Computed properties of Mn2Al4GaGe (P-6m2)

This crystal was derived from MnAl2Si (P63/mmc) by replacing Si by Ge, then making a 1 + 1 superlattice of Ge and Ga (0001) planes (on the ordered crystal's own axes).

VASP relaxed the cell in PBEsol, with PBE PAW potentials (Al, Mn_pv, Ga_d, Ge_d), a 500 eV cutoff, Gaussian smearing of 0.1 eV. That geometry also served for LDA (GPAW). A copy was also relaxed with the machine-learned potential PET-OMat-S.

Computing times, on virtual CPUs of a shared Intel Xeon server
Method | k-points | One run
PBEsol (VASP) | 11×11×5 | not given
LDA (GPAW) | 11×11×5 | 2.4 min on 4 CPUs
r2SCAN (GPAW) | 11×11×5 | 2.8 min on 8 CPUs
RPA@PBEsol (VASP) | n/a | not given
PET-OMat-S | n/a | under 1 s on 1 CPU
PBEsol+DMFT (w2dynamics) | 10×10×4 | not given
One run is the wall time to compute the 8-atom cell from scratch, at fixed geometry with those k-points, plus any analysis of its bands, orbitals and charges, which differs between methods. The RPA's time for a cell covers about twenty starts of its program, on the primitive cell and several k-meshes, which count as one run. DMFT's k-points and times are for primitive cells, which can have fewer atoms, and one run covers its bands and all the iterations of its loop.

A machine-learned potential finds that this structure, once disturbed, distorts and gains at least 27 meV per atom. The formation energy's elemental references include antiferromagnetic fcc Mn. The spins were started parallel, and another order may lie lower.

Property | Method and value
Formation energy (eV/atom) | PBEsol gives −0.171, PET-OMat-S gives −0.141
Spin moment per atom (μB) | PBEsol gives 0.12, LDA gives 0.04
Volume per atom (Å³) | PBEsol gives 14.34, PET-OMat-S gives 14.86
Bulk modulus (GPa) | PET-OMat-S gives 108

It has no band gap in PBEsol, and the states at the Fermi level are mainly Mn d. Dynamical mean-field theory (PBEsol+DMFT in w2dynamics; U = 6 eV and J = 0.76 eV on Mn d) describes the paramagnet at 600 K. Such results depend on U and J. The paramagnet is a Fermi liquid. It has a mass enhancement of 1.7 and unscreened d moments of up to 0.9 μB.

At 0 K, PET-OMat-S finds it unstable, with imaginary vibration in a supercell of 32 atoms (down to 30i cm⁻¹). The RPA's numerical error is about 5 meV per atom in a crystal with a clear gap and 15 in one without (40 in a magnetic metal), or at times three times that, so it doesn't resolve smaller differences. Its formation energies count from magnetic elements whose own energies can be 0.1 to 0.2 eV per atom off. In RPA@PBEsol (VASP), at the PBEsol geometry and so with some strain energy, this crystal's formation energy from the elements is −0.144 eV/atom.

The crystal is hexagonal (P-6m2). Its primitive cell in POSCAR format:
Mn2Al4GaGe
1.0
4.0894 0 0
-2.0447 3.5415 0
0 0 7.919
Al Ga Ge Mn
4 1 1 2
Direct
0.3333 0.6667 0.574
0.6667 0.3333 0.4222
0.6667 0.3333 0.0778
0.3333 0.6667 0.926
0 0 0.25
0 0 0.75
0.3333 0.6667 0.25
0.6667 0.3333 0.75